Computed properties of KAg3HgC6N6 (P312)

This crystal was built from KAg3CdC6N6 (P312) by replacing Cd by Hg.

How was it computed?
We optimised the atoms and lattice with plane-wave HSE06 in VASP, keeping the symmetry. We then ran G0W0@HSE06 (VASP) on the result.

Computing times, on virtual CPUs of a shared Intel Xeon server
Method | k-points | One run
HSE06 (VASP) | 3×3×2 | 4.5 min on 16 CPUs
r2SCAN (VASP) | 4×4×3 | 7.5 min on 2 CPUs
DSH (VASP) | 2×2×2 | 2.9 min on 8 CPUs
G0W0@HSE06 (VASP) | 2×2×2 | 39 min on 16 CPUs
evGW0@r2SCAN (VASP) | 2×2×2 | 28 min on 16 CPUs
One run is the wall time to compute the 17-atom cell from scratch, at fixed geometry with those k-points, plus any analysis of its bands, orbitals and charges, which differs between methods. One run of DSH (VASP) leaves out the run for its permittivity. Semilocal runs correct the energies, forces and stresses of HSE06 (VASP) for a coarse k-mesh, and a single run's time leaves them out.

The G0W0@HSE06 gap is rough, as its basis and k-mesh aren't fully converged. Spin-orbit coupling is left out of the properties listed below, though the crystal holds Hg. The formation energy's elemental references include diamond-cubic C. The HSE06 k-mesh is coarse, which can put its gap about 0.05 eV off.

What does the calculation predict?
Method | Band gap (eV) | Formation energy (eV/atom) | Volume per atom (Å³)
HSE06 | 3.85 | 0.337 | 21.84
G0W0@HSE06 | 5.19 | n/a | n/a

In HSE06 the gap is direct; the valence edge is mainly Ag d and Ag s; the conduction edge is mainly Ag p and N p. The self-consistent evGW0@r2SCAN in the program VASP gives a band gap of 5.13 eV. PBEsol in the program VASP disagrees on the volume per atom, giving 19.60 Å³. r2SCAN in the program VASP disagrees on the volume per atom, giving 19.92 Å³.

What is known of its stability?
At 0 K, the machine-learned potential SevenNet-0 finds it unstable against strain. In HSE06 it is unstable against its elements.

Where are the atoms?
The crystal is trigonal (P312). Its primitive cell in extended XYZ format, in Å:
17
Lattice="3.586 -6.2111 0 3.586 6.2111 0 0 0 8.3338" pbc="T T T"
C 1.266 -1.963 2.418
C 4.653 -4.133 2.418
C 4.839 -0.115 2.418
C 5.906 -1.963 5.916
C 2.519 -4.133 5.916
C 2.333 -0.115 5.916
N 1.663 1.985 1.425
N 4.622 0.447 1.425
N 4.474 3.779 1.425
N 5.509 1.985 6.909
N 2.55 0.447 6.909
N 2.698 3.779 6.909
K 0 0 0
Ag 3.586 -4.063 4.167
Ag 5.312 -1.074 4.167
Ag 1.86 -1.074 4.167
Hg 3.586 2.07 0